Relaxed structures: Mg3Sb2

In Mg3Sb2, a fraction x of the Sb atoms was replaced by Bi. Every composition used one cell of 10 atoms with 4 of these sites, and the atoms and the lattice relaxed.

Mg3Sb2 (C2/m), relaxed in PBEsol (VASP):
{"group": "C2/m", "cell": {"a": 7.878, "b": 4.562, "c": 7.185, "beta": 90.08}, "sites": [["Mg", "2a", 0, 0, 0], ["Mg", "4i", 0.167, 0.5, 0.3676], ["Sb", "4i", 0.167, 0.5, 0.7762]]}

Mg3Sb2 (C2/m), relaxed in PBE (GPAW):
{"group": "C2/m", "cell": {"a": 7.934, "b": 4.595, "c": 7.254, "beta": 90.1}, "sites": [["Mg", "2a", 0, 0, 0], ["Mg", "4i", 0.1669, 0.5, 0.3676], ["Sb", "4i", 0.1671, 0.5, 0.7743]]}

Mg6BiSb3 (Cm), relaxed in PBE (GPAW):
{"group": "Cm", "cell": {"a": 16.63, "b": 4.621, "c": 7.985, "beta": 118.58}, "sites": [["Bi", "2a", 0.1087, 0, 0.7761], ["Mg", "2a", 0.1855, 0.5, 0.0209], ["Mg", "2a", 0.1858, 0, 0.5168], ["Mg", "2a", 0.3159, 0, 0.9805], ["Mg", "2a", 0.3176, 0.5, 0.4868], ["Mg", "2a", 0.4979, 0, 0.4897], ["Mg", "2a", 0.4997, 0.5, 0.0076], ["Sb", "2a", 0.1145, 0.5, 0.2813], ["Sb", "2a", 0.3867, 0.5, 0.22], ["Sb", "2a", 0.3877, 0, 0.7205]]}

Mg3BiSb (C2/m), relaxed in PBEsol (VASP):
{"group": "C2/m", "cell": {"a": 16.555, "b": 4.611, "c": 7.961, "beta": 118.66}, "sites": [["Bi", "4i", 0.1089, 0.5, 0.2756], ["Mg", "2a", 0, 0, 0], ["Mg", "2d", 0, 0.5, 0.5], ["Mg", "4i", 0.1844, 0.5, 0.0134], ["Mg", "4i", 0.1853, 0, 0.5223], ["Sb", "4i", 0.1126, 0, 0.7799]]}

Mg3BiSb (C2/m), relaxed in PBE (GPAW):
{"group": "C2/m", "cell": {"a": 16.729, "b": 4.654, "c": 8.03, "beta": 118.53}, "sites": [["Bi", "4i", 0.1095, 0.5, 0.2765], ["Mg", "2a", 0, 0, 0], ["Mg", "2d", 0, 0.5, 0.5], ["Mg", "4i", 0.1845, 0.5, 0.0127], ["Mg", "4i", 0.1856, 0, 0.5232], ["Sb", "4i", 0.1139, 0, 0.7814]]}

Mg6Bi3Sb (Cm), relaxed in PBE (GPAW):
{"group": "Cm", "cell": {"a": 16.835, "b": 4.682, "c": 8.077, "beta": 118.54}, "sites": [["Bi", "2a", 0.1095, 0, 0.7774], ["Bi", "2a", 0.1113, 0.5, 0.2775], ["Bi", "2a", 0.3916, 0, 0.7241], ["Mg", "2a", 0.1863, 0.5, 0.0164], ["Mg", "2a", 0.1876, 0, 0.5231], ["Mg", "2a", 0.3152, 0, 0.9845], ["Mg", "2a", 0.3158, 0.5, 0.4806], ["Mg", "2a", 0.4978, 0, 0.4895], ["Mg", "2a", 0.499, 0.5, 0.0081], ["Sb", "2a", 0.3858, 0.5, 0.2189]]}

Mg3Bi2 (C2/m), relaxed in PBEsol (VASP):
{"group": "C2/m", "cell": {"a": 8.043, "b": 4.667, "c": 7.335, "beta": 90.1}, "sites": [["Bi", "4i", 0.1672, 0.5, 0.7812], ["Mg", "2a", 0, 0, 0], ["Mg", "4i", 0.1673, 0.5, 0.3718]]}

Mg3Bi2 (C2/m), relaxed in PBE (GPAW):
{"group": "C2/m", "cell": {"a": 8.129, "b": 4.716, "c": 7.436, "beta": 90.11}, "sites": [["Bi", "4i", 0.1671, 0.5, 0.7796], ["Mg", "2a", 0, 0, 0], ["Mg", "4i", 0.1672, 0.5, 0.3725]]}
